Relaxed structures: BaY2N2

In BaY2N2, every Y atom was replaced by La or Bi. Each began in the structure of BaY2N2, and the atoms and the lattice relaxed within its symmetry.

BaY2N2 (I4/mmm), unstable to distortion according to a learned potential, relaxed in PBEsol (VASP):
{"group": "I4/mmm", "cell": {"a": 4.387, "c": 11.267}, "sites": [["Ba", "2a", 0, 0, 0], ["N", "4d", 0, 0.5, 0.25], ["Y", "4e", 0, 0, 0.3118]]}

BaLa2N2 (I4/mmm), unstable to distortion according to a learned potential, relaxed in PBEsol (VASP):
{"group": "I4/mmm", "cell": {"a": 4.56, "c": 12.369}, "sites": [["Ba", "2a", 0, 0, 0], ["La", "4e", 0, 0, 0.3173], ["N", "4d", 0, 0.5, 0.25]]}

BaBi2N2 (I4/mmm), unstable to distortion according to a learned potential, relaxed in PBEsol (VASP):
{"group": "I4/mmm", "cell": {"a": 4.614, "c": 10.187}, "sites": [["Ba", "2a", 0, 0, 0], ["Bi", "4e", 0, 0, 0.3283], ["N", "4d", 0, 0.5, 0.25]]}

BaLa2N2 (I4/mmm), held on the lattice of BaY2N2, relaxed in r2SCAN (VASP):
{"group": "I4/mmm", "cell": {"a": 4.436, "c": 11.492}, "sites": [["Ba", "2a", 0, 0, 0], ["La", "4e", 0, 0, 0.3258], ["N", "4d", 0, 0.5, 0.25]]}

BaLa2N2 (I4/mmm), held on the lattice of BaY2N2, relaxed in PBEsol (VASP):
{"group": "I4/mmm", "cell": {"a": 4.387, "c": 11.266}, "sites": [["Ba", "2a", 0, 0, 0], ["La", "4e", 0, 0, 0.3291], ["N", "4d", 0, 0.5, 0.25]]}
